Relaxed structures: TaIrCo2

One point defect at a time was put into TaIrCo2: Ir vacancy; Ta vacancy; Co-on-Ta antisite. The perfect cell has 32 atoms. Its lattice was held, and the atoms relaxed.

A neutral Ir vacancy in TaIrCo2 (P4/mmm), 32-atom cell, relaxed in PBEsol:
{"group": "I4/mmm", "cell": {"a": 7.441, "c": 14.666}, "sites": [["Co", "16n", 0, 0.2486, 0.3746], ["Co", "16n", 0, 0.2492, 0.124], ["Ir", "2a", 0, 0, 0], ["Ir", "4c", 0, 0.5, 0], ["Ir", "4d", 0, 0.5, 0.25], ["Ir", "4e", 0, 0, 0.2513], ["Ta", "8f", 0.25, 0.25, 0.25], ["Ta", "8h", 0.2415, 0.2415, 0.5]]}

A neutral Ta vacancy in TaIrCo2 (P4/mmm), 32-atom cell, relaxed in PBEsol:
{"group": "I4/mmm", "cell": {"a": 7.441, "c": 14.666}, "sites": [["Co", "16n", 0, 0.2465, 0.1242], ["Co", "16n", 0, 0.2501, 0.376], ["Ir", "8f", 0.25, 0.25, 0.25], ["Ir", "8h", 0.2396, 0.2396, 0], ["Ta", "2b", 0, 0, 0.5], ["Ta", "4c", 0, 0.5, 0], ["Ta", "4d", 0, 0.5, 0.25], ["Ta", "4e", 0, 0, 0.2505]]}

A neutral Co-on-Ta antisite in TaIrCo2 (P4/mmm), 32-atom cell, spin-polarized, relaxed in PBEsol:
{"group": "I4/mmm", "cell": {"a": 7.441, "c": 14.666}, "sites": [["Co", "2a", 0, 0, 0], ["Co", "16n", 0, 0.2448, 0.1236], ["Co", "16n", 0, 0.251, 0.376], ["Ir", "8f", 0.25, 0.25, 0.25], ["Ir", "8h", 0.2441, 0.2441, 0], ["Ta", "2b", 0, 0, 0.5], ["Ta", "4c", 0, 0.5, 0], ["Ta", "4d", 0, 0.5, 0.25], ["Ta", "4e", 0, 0, 0.2517]]}
